Relaxed structures: Na3Bi

Films of Na3Bi with (0001) faces were cut to different thicknesses. Each has the bulk's composition, and bare surfaces. The in-plane lattice was held at the bulk's, and all atoms relaxed.

Na3Bi (P63/mmc), relaxed in r2SCAN (VASP):
{"group": "P6_3/mmc", "cell": {"a": 5.417, "c": 9.621}, "sites": [["Bi", "2c", "1/3", "2/3", 0.25], ["Na", "2b", 0, 0, 0.25], ["Na", "4f", "1/3", "2/3", 0.5832]]}

Na3Bi (P63/mmc), relaxed in LDA (GPAW):
{"group": "P6_3/mmc", "cell": {"a": 5.309, "c": 9.436}, "sites": [["Bi", "2c", "1/3", "2/3", 0.25], ["Na", "2b", 0, 0, 0.25], ["Na", "4f", "1/3", "2/3", 0.5831]]}

The (0001) surface of Na3Bi (P63/mmc), 4.8 Å film, relaxed in r2SCAN (VASP) (doubtful):
4
Lattice="5.417 0 0 -2.7085 4.6913 0 0 0 16.2204" pbc="T T F"
Na 2.708 1.564 6.587
Na 0 0 8.11
Bi 0 3.128 8.11
Na 2.708 1.564 9.634

The (0001) surface of Na3Bi (P63/mmc), 4.8 Å film, relaxed in LDA (GPAW):
4
Lattice="5.3089 0 0 -2.6545 4.5976 0 0 0 16.2204" pbc="T T F"
Na 2.654 1.533 6.611
Na 0 0 8.11
Bi 0 3.065 8.11
Na 2.654 1.533 9.61

The (0001) surface of Na3Bi (P63/mmc), 9.6 Å film, relaxed in r2SCAN (VASP):
8
Lattice="5.417 0 0 -2.7085 4.6913 0 0 0 21.0307" pbc="T T F"
Na 2.708 1.564 6.66
Bi 0 3.128 8.015
Na 0 0 8.208
Na 2.708 1.564 9.8
Na 0 3.128 11.23
Na 0 0 12.823
Bi 2.708 1.564 13.016
Na 0 3.128 14.371

The (0001) surface of Na3Bi (P63/mmc), 9.6 Å film, relaxed in LDA (GPAW):
8
Lattice="5.3089 0 0 -2.6545 4.5976 0 0 0 21.0307" pbc="T T F"
Na 2.654 1.533 6.728
Bi 0 3.065 8.071
Na 0 0 8.262
Na 2.654 1.533 9.804
Na 0 3.065 11.227
Na 0 0 12.769
Bi 2.654 1.533 12.959
Na 0 3.065 14.302

The (0001) surface of Na3Bi (P63/mmc), 14.4 Å film, relaxed in r2SCAN (VASP):
12
Lattice="5.417 0 0 -2.7085 4.6913 0 0 0 25.841" pbc="T T F"
Na 2.708 1.564 6.625
Bi 0 3.128 8.025
Na 0 0 8.183
Na 2.708 1.564 9.744
Na 0 3.128 11.286
Na 0 0 12.92
Bi 2.708 1.564 12.92
Na 0 3.128 14.555
Na 2.708 1.564 16.097
Na 0 0 17.658
Bi 0 3.128 17.816
Na 2.708 1.564 19.216

The (0001) surface of Na3Bi (P63/mmc), 14.4 Å film, relaxed in LDA (GPAW):
12
Lattice="5.3089 0 0 -2.6545 4.5976 0 0 0 25.841" pbc="T T F"
Na 2.654 1.533 6.762
Bi 0 3.065 8.132
Na 0 0 8.315
Na 2.654 1.533 9.812
Na 0 3.065 11.324
Na 0 0 12.92
Bi 2.654 1.533 12.92
Na 0 3.065 14.517
Na 2.654 1.533 16.029
Na 0 0 17.526
Bi 0 3.065 17.709
Na 2.654 1.533 19.079

The (0001) surface of Na3Bi (P63/mmc), 19.2 Å film, relaxed in r2SCAN (VASP) (doubtful):
16
Lattice="5.417 0 0 -2.7085 4.6913 0 0 0 30.6512" pbc="T T F"
Na 2.708 1.564 6.646
Bi 0 3.128 8.037
Na 0 0 8.25
Na 2.708 1.564 9.755
Na 0 3.128 11.275
Na 0 0 12.928
Bi 2.708 1.564 12.925
Na 0 3.128 14.518
Na 2.708 1.564 16.133
Na 0 0 17.724
Bi 0 3.128 17.726
Na 2.708 1.564 19.376
Na 0 3.128 20.896
Na 0 0 22.401
Bi 2.708 1.564 22.615
Na 0 3.128 24.005

The (0001) surface of Na3Bi (P63/mmc), 19.2 Å film, relaxed in PBEsol (Quantum ESPRESSO):
16
Lattice="5.4104 0 0 -2.7052 4.6856 0 0 0 30.6512" pbc="T T F"
Na 2.705 1.562 6.631
Bi 0 3.124 8.028
Na 0 0 8.249
Na 2.705 1.562 9.767
Na 0 3.124 11.266
Na 0 0 12.935
Bi 2.705 1.562 12.934
Na 0 3.124 14.517
Na 2.705 1.562 16.134
Na 0 0 17.716
Bi 0 3.124 17.718
Na 2.705 1.562 19.386
Na 0 3.124 20.884
Na 0 0 22.402
Bi 2.705 1.562 22.624
Na 0 3.124 24.02

The (0001) surface of Na3Bi (P63/mmc), 19.2 Å film, relaxed in LDA (GPAW):
16
Lattice="5.3089 0 0 -2.6545 4.5976 0 0 0 30.6512" pbc="T T F"
Na 2.654 1.533 6.812
Bi 0 3.065 8.181
Na 0 0 8.362
Na 2.654 1.533 9.867
Na 0 3.065 11.364
Na 0 0 12.966
Bi 2.654 1.533 12.98
Na 0 3.065 14.528
Na 2.654 1.533 16.124
Na 0 0 17.685
Bi 0 3.065 17.671
Na 2.654 1.533 19.287
Na 0 3.065 20.785
Na 0 0 22.289
Bi 2.654 1.533 22.47
Na 0 3.065 23.839
